Trigonal SrCo2Re2O7 from first principles

The starting structure is that of BaSb2Al2O7 (R32), with Al replaced by Co, Sb replaced by Re, and Ba replaced by Sr.

Method
VASP relaxed the atoms and the lattice in PBE+U, with PBE PAW potentials (O, Co, Sr_sv, Re), a 520 eV cutoff, Gaussian smearing of 0.05 eV, U = 3.32 eV on Co d and 5×5×5 k-points along the computed cell's own vectors. r2SCAN was run once at that geometry, with no U, from the same starting spins. The spins are collinear and spin–orbit coupling is left out, so no moment has an orbital part. An atom's moment is the part within a sphere round it, so the atoms' moments needn't add up to the cell's. In a test, such moments on V to Ni lay typically 0.2 to 0.4 μB from measured ordered moments. In a test, a search of spin orders like the one below ended with antiparallel spins for three in four known antiferromagnets, and with parallel ones for seven in eight ferromagnets.

Computing times, on virtual CPUs of a shared server
Method | k-points | Work | Runs | Total CPU time
PBE+U (VASP) | 5×5×5 | 1 cell of 24 atoms, relaxed | 9 | 16 h
r2SCAN (VASP) | 5×5×5 | 1 cell of 24 atoms, fixed geometry | 1 | 3.6 h
A total includes any relaxation, mostly from another method's geometry, and further runs for band edges, spin states, other properties or references, whose cells and meshes can differ.

The atoms moved far, or the cell changed much in shape, as it relaxed. So its bonds may not be those of the starting structure. The PBE+U formation energy is against the pure elements, each relaxed by the same method but with no U on Co. It includes the fitted corrections of Wang et al. (2021) that the Materials Project uses: −0.687 eV for each O and −1.638 eV for each Co. In a test on known compounds, such values lay typically 0.05 eV per atom from measured enthalpies, and over 0.18 in one case of ten. It doesn't show whether the crystal is stable against other compounds.

Structure
The crystal is trigonal (R32). Its 24-atom cell in fractional coordinates:
a, b, c = 5.539, 5.539, 18.123 Å; α, β, γ = 90°, 98.79°, 60°
O 0.9145 0.2167 0.3488
O 0.2177 0.5656 0.3488
O 0.5655 0.8689 0.3488
O 0.0855 0.6311 0.1512
O 0.4345 0.9344 0.1512
O 0 0 0
O 0.7823 0.2833 0.1512
O 0.9145 0.7167 0.8488
O 0.2177 0.0656 0.8488
O 0.5655 0.3689 0.8488
O 0.0855 0.1311 0.6512
O 0.4345 0.4344 0.6512
O 0 0.5 0.5
O 0.7823 0.7833 0.6512
Co 0.9343 0.5329 0.4014
Co 0.0657 0.9671 0.0986
Co 0.9343 0.0329 0.9014
Co 0.0657 0.4671 0.5986
Sr 0.5 0.25 0.25
Sr 0.5 0.75 0.75
Re 0.7656 0.6172 0.1484
Re 0.2344 0.8828 0.3516
Re 0.7656 0.1172 0.6484
Re 0.2344 0.3828 0.8516

Spin moments in μB, in the same order of atoms:
PBE+U: −0.02 −0.02 −0.02 −0.02 −0.02 0.00 −0.02 0.02 0.02 0.02 0.02 0.02 0.00 0.02 2.49 2.49 −2.49 −2.49 −0.01 0.01 −0.67 −0.67 0.67 0.67
r2SCAN: 0.01 0.01 0.01 0.01 0.01 0.00 0.01 −0.01 −0.01 −0.01 −0.01 −0.01 0.00 −0.01 2.46 2.46 −2.46 −2.46 −0.01 0.01 −0.84 −0.84 0.84 0.84

Results
Property | Method and value
Net spin moment of the 24-atom cell | PBE+U gives 0.00 μB, r2SCAN gives 0.04 μB
Formation energy | PBE+U gives −1.542 eV/atom
Volume | PBE+U gives 19.75 Å³ per atom

In PBE+U the state given has antiparallel spins that cancel, and a gap at the computed k-points. Its spins started with sizes of 4 μB on Co and 1 μB on Re. The cell was doubled to hold this order. The crystal was first relaxed from a start with parallel spins, and two other patterns of signs were then tried at that geometry. The lower lay 112 meV per atom of Co or Re below the first state, so it was relaxed in its turn and is the one given. The first had parallel spins, with a net moment of 16.00 μB for this cell. An order that wasn't tried may lie lower. The relaxation kept the symmetry of the atoms and their starting spins. Any distortions of under 0.02 Å were then averaged out.